Crystal record: RbKPdBr3Cl (Pm)

This crystal was built from RbKPdBr4 (Pmmm) by replacing 25% of the Br by Cl in an ordered pattern.

Structure relaxed by HSE06 in our DFT code. Also run on that structure: MS2 (GPAW). Relaxed separately: r2SCAN (our DFT code) and the machine-learned potential PET-MAD-S 1.6.

Computing times, on virtual CPUs of a shared AMD EPYC server
Method | k-points | One run
HSE06 (our DFT code) | 6×3×3 | 76 s on 2 CPUs
r2SCAN (our DFT code) | 6×3×3 | 57 s on 1 CPU
MS2 (GPAW) | 6×3×3 | not given
PET-MAD-S 1.6 | n/a | under 1 s on 1 CPU
One run is the wall time to compute the 7-atom cell from scratch, at fixed geometry with those k-points, plus any analysis of its bands, orbitals and charges, which differs between methods.

The formation energy's elemental references include the Br2 molecule.

The crystal is monoclinic (Pm). Its primitive cell in extended XYZ format, in Å:
7
Lattice="0 4.433 0 -0.1652 0 7.4045 7.635 0 -0.1698" pbc="T T T"
K 3.654 0 3.55
Cl 2.171 2.216 1.586
Br 5.351 2.216 5.6
Br 1.915 2.216 5.59
Br 5.531 2.216 1.662
Rb 0.064 0 0.087
Pd 3.806 2.216 -0.074

Rb has 6 Br at 3.55 to 3.56 and 2 Cl at 3.41 Å; K has 6 Br at 3.46 to 3.48 and 2 Cl at 3.31 Å; Pd has 3 Br at 2.43 to 2.45 and 1 Cl at 2.33 Å.

Band gap (eV): HSE06 gives 2.77, r2SCAN gives 1.52, MS2 gives 1.79
Formation energy (eV/atom): HSE06 gives −1.441, r2SCAN gives −1.501, PET-MAD-S 1.6 gives −1.511
Volume per atom (Å³): HSE06 gives 35.78, r2SCAN gives 34.49, PET-MAD-S 1.6 gives 34.30
Bulk modulus (GPa): PET-MAD-S 1.6 gives 12
Harmonic-mean electron mass (m_e): r2SCAN gives 0.919
Shear modulus (GPa): PET-MAD-S 1.6 gives 8
Debye temperature from elasticity (K): PET-MAD-S 1.6 gives 151

In HSE06 the gap is direct.

At 0 K, HSE06 finds no imaginary vibration at the zone centre.